Relaxed structures: InGa3As4

In InGa3As4, one Ga atom in 12 (site 2 of 3) was replaced by Be, Si or Fe. All runs used one cell of 32 atoms, in which the atoms and the lattice relaxed.

Be substituting for Ga (site 2 of 3) in InGa3As4 (R3m), 1 in 12, relaxed in PBE (VASP):
{"group": "R3m", "cell": {"a": 8.208, "c": 40.576}, "sites": [["As", "3a", 0, 0, 0.1858], ["As", "3a", 0, 0, 0.4436], ["As", "3a", 0, 0, 0.6919], ["As", "3a", 0, 0, 0.933], ["As", "9b", 0.0192, 0.5096, 0.1847], ["As", "9b", 0.1669, 0.3338, 0.0258], ["As", "9b", 0.1669, 0.3339, 0.7728], ["As", "9b", 0.167, 0.3341, 0.2668], ["Be", "3a", 0, 0, 0.5002], ["Ga", "3a", 0, 0, 0.2467], ["Ga", "3a", 0, 0, 0.7531], ["Ga", "9b", 0.0005, 0.5003, 0.2455], ["Ga", "9b", 0.0061, 0.503, 0.501], ["Ga", "9b", 0.1699, 0.3399, 0.0872], ["In", "3a", 0, 0, 0.9986], ["In", "9b", 0.0008, 0.5004, 0.9986]]}

Si substituting for Ga (site 2 of 3) in InGa3As4 (R3m), 1 in 12, relaxed in PBE (VASP):
{"group": "R3m", "cell": {"a": 8.311, "c": 40.644}, "sites": [["As", "3a", 0, 0, 0.0598], ["As", "3a", 0, 0, 0.3133], ["As", "3a", 0, 0, 0.5673], ["As", "3a", 0, 0, 0.8087], ["As", "9b", 0.0002, 0.5001, 0.8084], ["As", "9b", 0.1669, 0.3337, 0.8993], ["As", "9b", 0.167, 0.3339, 0.3949], ["As", "9b", 0.1699, 0.3397, 0.6475], ["Ga", "3a", 0, 0, 0.2519], ["Ga", "3a", 0, 0, 0.7479], ["Ga", "9b", 0.0044, 0.5022, 0.0006], ["Ga", "9b", 0.1678, 0.3357, 0.0806], ["Ga", "9b", 0.1683, 0.3365, 0.5854], ["In", "3a", 0, 0, 0.5007], ["In", "9b", 0.1669, 0.3338, 0.8335], ["Si", "3a", 0, 0, 0.0001]]}

Fe substituting for Ga (site 2 of 3) in InGa3As4 (R3m), 1 in 12, spin-polarized, relaxed in PBE (VASP) (doubtful):
{"group": "R3m", "cell": {"a": 8.259, "c": 40.697}, "sites": [["As", "3a", 0, 0, 0.0589], ["As", "3a", 0, 0, 0.3138], ["As", "3a", 0, 0, 0.5663], ["As", "3a", 0, 0, 0.8083], ["As", "9b", 0.0001, 0.5, 0.0611], ["As", "9b", 0.0001, 0.5, 0.5662], ["As", "9b", 0.0003, 0.5001, 0.8083], ["As", "9b", 0.1721, 0.3441, 0.6475], ["Fe", "3a", 0, 0, 0.0002], ["Ga", "3a", 0, 0, 0.2526], ["Ga", "3a", 0, 0, 0.7473], ["Ga", "9b", 0.0019, 0.5009, 0.7473], ["Ga", "9b", 0.1668, 0.3337, 0.5864], ["Ga", "9b", 0.1676, 0.3353, 0.333], ["In", "3a", 0, 0, 0.5008], ["In", "9b", 0.0004, 0.5002, 0.5008]]}
